BaZnMnO4 (Fmm2)

This crystal was modelled from SrCaMnO4 (I4mm) by replacing Sr by Ba, then replacing Ca by Zn.

Structure relaxed by r2SCAN in the program VASP. Also run on that structure: the hybrid HSE06 (VASP). Relaxed separately: PBEsol (VASP).

Computing times, on virtual CPUs of a shared AMD EPYC server
Method | k-points | One run
r2SCAN (VASP) | 5×5×5 | not given
PBEsol (VASP) | 5×5×5 | not given
HSE06 (VASP) | 3×3×3 | not given
PBEsol+DMFT (w2dynamics) | 10×10×10 | 17 min on 8 CPUs
One run is the wall time to compute the 14-atom cell from scratch, at fixed geometry with those k-points, plus any analysis of its bands, orbitals and charges, which differs between methods. DMFT's k-points and times are for primitive cells, which can have fewer atoms, and one run covers its bands and all the iterations of its loop.

To within 0.02 Å, the relaxed crystal has the higher symmetry I4mm. A machine-learned potential finds that this structure, once disturbed, distorts and gains at least 139 meV per atom. In a test of crystals so near a higher symmetry, about one in twenty had stopped over 1 meV per atom short of its minimum. The formation energy's elemental references include antiferromagnetic fcc Mn. Bulk BaZnMnO4 was computed with one antiparallel order, which can lower its symmetry. At its relaxed geometry under PBEsol, the parallel order ends about 30 meV per magnetic atom higher, and no other order was tried.

Method | Band gap (eV) | Formation energy (eV/atom) | Volume per atom (Å³) | Harmonic-mean hole mass (m_e)
r2SCAN | 0.73 | −1.970 | 13.54 | n/a
HSE06 | 1.92 | n/a | n/a | n/a
PBEsol | 0.37 | −1.771 | 13.18 | 1.65

In r2SCAN the gap is direct; the valence edge is mainly O p; the conduction edge is mainly Mn d. Dynamical mean-field theory (PBEsol+DMFT in w2dynamics; U = 6.8 eV and J = 0.76 eV on Mn d; a static U of 8 eV on O p) describes the paramagnet at 600 K. Such results depend on U and J, and a gap is typically 0.6 eV off. The paramagnet is an insulator, whose states are 59% Mn d just below the gap and 82% just above. It has a gap of about 1.3 eV and unscreened d moments of up to 2.9 μB.

At 0 K, the machine-learned potential PET-OMat-S finds it unstable, with imaginary vibration at the zone centre (down to 236i cm⁻¹).

Orthorhombic, Fmm2 (No. 42), with a = 5.326 Å, b = 5.329 Å, c = 13.356 Å
O 4a (0, 0, 0.5166), 4a (0, 0, 0.7983), 8b (1/4, 1/4, 0.1645)
Zn 4a (0, 0, 0.2429)
Mn 4a (0, 0, 0.6565)
Ba 4a (0, 0, 0.9849)

Ba has 5 O at 2.49 to 2.70 Å; Mn has 6 O at 1.87 to 1.89 Å; Zn has 4 O at 2.16 Å.